Relaxed structures: LaZn

Hydrostatic pressure was applied to LaZn. The atoms and the lattice relaxed at each pressure.

LaZn (Pm-3m), relaxed in PBE (CP2K):
{"group": "Pm-3m", "cell": {"a": 3.787}, "sites": [["La", "1a", 0, 0, 0], ["Zn", "1b", 0.5, 0.5, 0.5]]}

LaZn (Pm-3m), at 2 GPa, relaxed in PBEsol (VASP):
{"group": "Pm-3m", "cell": {"a": 3.645}, "sites": [["La", "1a", 0, 0, 0], ["Zn", "1b", 0.5, 0.5, 0.5]]}

LaZn (Pm-3m), at 2 GPa, relaxed in LDA (Quantum ESPRESSO):
{"group": "Pm-3m", "cell": {"a": 3.602}, "sites": [["La", "1a", 0, 0, 0], ["Zn", "1b", 0.5, 0.5, 0.5]]}

LaZn (Pm-3m), at 2 GPa, relaxed in PBE (CP2K):
{"group": "Pm-3m", "cell": {"a": 3.736}, "sites": [["La", "1a", 0, 0, 0], ["Zn", "1b", 0.5, 0.5, 0.5]]}

LaZn (Pm-3m), at 4 GPa, relaxed in PBEsol (VASP):
{"group": "Pm-3m", "cell": {"a": 3.608}, "sites": [["La", "1a", 0, 0, 0], ["Zn", "1b", 0.5, 0.5, 0.5]]}

LaZn (Pm-3m), at 4 GPa, relaxed in LDA (Quantum ESPRESSO):
{"group": "Pm-3m", "cell": {"a": 3.57}, "sites": [["La", "1a", 0, 0, 0], ["Zn", "1b", 0.5, 0.5, 0.5]]}

LaZn (Pm-3m), at 4 GPa, relaxed in r2SCAN (GPAW):
{"group": "Pm-3m", "cell": {"a": 3.665}, "sites": [["La", "1a", 0, 0, 0], ["Zn", "1b", 0.5, 0.5, 0.5]]}

LaZn (Pm-3m), at 4 GPa, relaxed in PBE (CP2K):
{"group": "Pm-3m", "cell": {"a": 3.693}, "sites": [["La", "1a", 0, 0, 0], ["Zn", "1b", 0.5, 0.5, 0.5]]}

LaZn (Pm-3m), at 6 GPa, relaxed in PBEsol (VASP):
{"group": "Pm-3m", "cell": {"a": 3.574}, "sites": [["La", "1a", 0, 0, 0], ["Zn", "1b", 0.5, 0.5, 0.5]]}

LaZn (Pm-3m), at 6 GPa, relaxed in LDA (Quantum ESPRESSO):
{"group": "Pm-3m", "cell": {"a": 3.539}, "sites": [["La", "1a", 0, 0, 0], ["Zn", "1b", 0.5, 0.5, 0.5]]}

LaZn (Pm-3m), at 6 GPa, relaxed in PBE (CP2K):
{"group": "Pm-3m", "cell": {"a": 3.654}, "sites": [["La", "1a", 0, 0, 0], ["Zn", "1b", 0.5, 0.5, 0.5]]}
